Relaxed structures: Pb3O4

A uniaxial stress strained Pb3O4 along [010]. Positive strain is tensile. The atoms and the rest of the lattice relaxed, so that the only stress is the imposed one.

Pb3O4 (Pbam), +1.5% uniaxial strain along [010], relaxed in r2SCAN (our DFT code):
{"group": "Pbam", "cell": {"a": 6.934, "b": 10.097, "c": 3.438}, "sites": [["O", "4g", 0.1498, 0.1889, 0], ["O", "4h", 0.1563, 0.9084, 0.5], ["Pb", "2a", 0, 0, 0], ["Pb", "4h", 0.007, 0.3075, 0.5]]}

Pb3O4 (Pbam), +1.5% uniaxial strain along [010], relaxed in PBEsol (our DFT code):
{"group": "Pbam", "cell": {"a": 6.776, "b": 10.081, "c": 3.435}, "sites": [["O", "4g", 0.1493, 0.191, 0], ["O", "4h", 0.164, 0.9107, 0.5], ["Pb", "2a", 0, 0, 0], ["Pb", "4h", 0.0119, 0.6922, 0.5]]}

Pb3O4 (Pbam), +1.5% uniaxial strain along [010], relaxed in r2SCAN+rVV10 (our DFT code):
{"group": "Pbam", "cell": {"a": 6.796, "b": 10.013, "c": 3.42}, "sites": [["O", "4g", 0.1472, 0.192, 0], ["O", "4h", 0.1627, 0.9104, 0.5], ["Pb", "2a", 0, 0, 0], ["Pb", "4h", 0.0073, 0.6895, 0.5]]}

Pb3O4 (Pbam), +1.5% uniaxial strain along [010], relaxed in LDA (CP2K):
{"group": "Pbam", "cell": {"a": 6.713, "b": 9.844, "c": 3.363}, "sites": [["O", "4g", 0.1505, 0.1914, 0], ["O", "4h", 0.1611, 0.9097, 0.5], ["Pb", "2a", 0, 0, 0], ["Pb", "4h", 0.0047, 0.6897, 0.5]]}

Pb3O4 (Pbam), +3% uniaxial strain along [010], relaxed in r2SCAN (our DFT code):
{"group": "Pbam", "cell": {"a": 6.917, "b": 10.246, "c": 3.428}, "sites": [["O", "4g", 0.1502, 0.1872, 0], ["O", "4h", 0.1566, 0.909, 0.5], ["Pb", "2a", 0, 0, 0], ["Pb", "4h", 0.0071, 0.3048, 0.5]]}

Pb3O4 (Pbam), +3% uniaxial strain along [010], relaxed in PBEsol (our DFT code):
{"group": "Pbam", "cell": {"a": 6.757, "b": 10.23, "c": 3.426}, "sites": [["O", "4g", 0.1501, 0.1891, 0], ["O", "4h", 0.1643, 0.9111, 0.5], ["Pb", "2a", 0, 0, 0], ["Pb", "4h", 0.012, 0.6949, 0.5]]}

Pb3O4 (Pbam), +3% uniaxial strain along [010], relaxed in r2SCAN+rVV10 (our DFT code):
{"group": "Pbam", "cell": {"a": 6.779, "b": 10.161, "c": 3.409}, "sites": [["O", "4g", 0.1476, 0.1903, 0], ["O", "4h", 0.1631, 0.911, 0.5], ["Pb", "2a", 0, 0, 0], ["Pb", "4h", 0.0068, 0.6917, 0.5]]}

Pb3O4 (Pbam), +3% uniaxial strain along [010], relaxed in LDA (CP2K):
{"group": "Pbam", "cell": {"a": 6.693, "b": 9.989, "c": 3.355}, "sites": [["O", "4g", 0.1508, 0.1897, 0], ["O", "4h", 0.1617, 0.9103, 0.5], ["Pb", "2a", 0, 0, 0], ["Pb", "4h", 0.0054, 0.6922, 0.5]]}

Pb3O4 (Pbam), +4.5% uniaxial strain along [010], relaxed in r2SCAN (our DFT code):
{"group": "Pbam", "cell": {"a": 6.904, "b": 10.395, "c": 3.42}, "sites": [["O", "4g", 0.1509, 0.1854, 0], ["O", "4h", 0.1567, 0.9095, 0.5], ["Pb", "2a", 0, 0, 0], ["Pb", "4h", 0.0075, 0.3021, 0.5]]}

Pb3O4 (Pbam), +4.5% uniaxial strain along [010], relaxed in PBEsol (our DFT code):
{"group": "Pbam", "cell": {"a": 6.742, "b": 10.379, "c": 3.418}, "sites": [["O", "4g", 0.1509, 0.1872, 0], ["O", "4h", 0.1645, 0.9116, 0.5], ["Pb", "2a", 0, 0, 0], ["Pb", "4h", 0.0114, 0.6976, 0.5]]}

Pb3O4 (Pbam), +4.5% uniaxial strain along [010], relaxed in r2SCAN+rVV10 (our DFT code):
{"group": "Pbam", "cell": {"a": 6.762, "b": 10.309, "c": 3.4}, "sites": [["O", "4g", 0.1481, 0.1885, 0], ["O", "4h", 0.1635, 0.9117, 0.5], ["Pb", "2a", 0, 0, 0], ["Pb", "4h", 0.0061, 0.6941, 0.5]]}

Pb3O4 (Pbam), +4.5% uniaxial strain along [010], relaxed in LDA (CP2K):
{"group": "Pbam", "cell": {"a": 6.674, "b": 10.135, "c": 3.347}, "sites": [["O", "4g", 0.1513, 0.188, 0], ["O", "4h", 0.1621, 0.9109, 0.5], ["Pb", "2a", 0, 0, 0], ["Pb", "4h", 0.0059, 0.6948, 0.5]]}

Pb3O4 (Pbam), +4.5% uniaxial strain along [010], other dimensions held, relaxed in r2SCAN (our DFT code):
{"group": "Pbam", "cell": {"a": 6.953, "b": 10.395, "c": 3.449}, "sites": [["O", "4g", 0.1515, 0.1845, 0], ["O", "4h", 0.1536, 0.9086, 0.5], ["Pb", "2a", 0, 0, 0], ["Pb", "4h", 0.0121, 0.3008, 0.5]]}

Pb3O4 (Pbam), +4.5% uniaxial strain along [010], other dimensions held, relaxed in PBEsol (our DFT code):
{"group": "Pbam", "cell": {"a": 6.796, "b": 10.379, "c": 3.445}, "sites": [["O", "4g", 0.1514, 0.1864, 0], ["O", "4h", 0.1613, 0.9107, 0.5], ["Pb", "2a", 0, 0, 0], ["Pb", "4h", 0.0057, 0.699, 0.5]]}

Pb3O4 (Pbam), +4.5% uniaxial strain along [010], other dimensions held, relaxed in r2SCAN+rVV10 (our DFT code):
{"group": "Pbam", "cell": {"a": 6.815, "b": 10.309, "c": 3.432}, "sites": [["O", "4g", 0.1487, 0.1878, 0], ["O", "4h", 0.1603, 0.9107, 0.5], ["Pb", "2a", 0, 0, 0], ["Pb", "4h", 0.0012, 0.6955, 0.5]]}

Pb3O4 (Pbam), +4.5% uniaxial strain along [010], other dimensions held, relaxed in LDA (CP2K):
{"group": "Pbam", "cell": {"a": 6.736, "b": 10.135, "c": 3.374}, "sites": [["O", "4g", 0.1518, 0.1873, 0], ["O", "4h", 0.1589, 0.9099, 0.5], ["Pb", "2a", 0, 0, 0], ["Pb", "4h", 0.0004, 0.304, 0.5]]}
